Relaxed structures: Sr2BN2Br

In Sr2BN2Br, one Br atom in 4 was replaced by O or S. All runs used one cell of 24 atoms, in which the atoms and the lattice relaxed.

O substituting for Br in Sr2BN2Br (R-3m), 1 in 4, spin-polarized, relaxed in PBEsol (VASP):
24
Lattice="8.1468 0.0061 -0.0325 -4.0681 7.0462 0 4.041 2.3331 8.5328" pbc="T T T"
Br 2.107 3.651 0.009
Br 0.147 7.046 0.009
O 0.457 0.264 0.1
Sr 0.02 2.066 1.789
Sr -2.269 6.031 1.789
Sr 4.126 2.382 2.187
Sr 1.93 5.812 2.233
N 6.147 1.135 2.916
N 2.081 1.201 2.912
N -0.185 4.591 2.89
N 4.057 4.756 2.916
B 7.962 4.597 4.207
B 2.057 1.188 4.252
B 4.073 4.714 4.26
B 2.051 8.217 4.26
N 8.043 4.644 5.553
N 4.036 4.676 5.604
N 1.999 8.204 5.604
N 6.122 8.232 5.566
Sr 4.08 7.053 6.319
Sr 10.178 3.495 6.407
Sr 8.116 7.067 6.407
Sr 5.857 3.381 6.766
Br 1.993 5.848 8.473

S substituting for Br in Sr2BN2Br (R-3m), 1 in 4, spin-polarized, relaxed in PBEsol (VASP):
{"group": "C2/m", "cell": {"a": 14.125, "b": 8.156, "c": 9.91, "beta": 118.36}, "sites": [["B", "2c", 0, 0, 0.5], ["B", "2d", 0, 0.5, 0.5], ["B", "4f", 0.25, 0.25, 0.5], ["Br", "2b", 0, 0.5, 0], ["Br", "4e", 0.25, 0.25, 0], ["N", "4i", 0.0516, 0.5, 0.6547], ["N", "4i", 0.0517, 0, 0.6542], ["N", "8j", 0.1988, 0.2505, 0.3458], ["S", "2a", 0, 0, 0], ["Sr", "4i", 0.2401, 0, 0.2382], ["Sr", "4i", 0.2488, 0, 0.7463], ["Sr", "8j", 0.001, 0.2411, 0.7618]]}
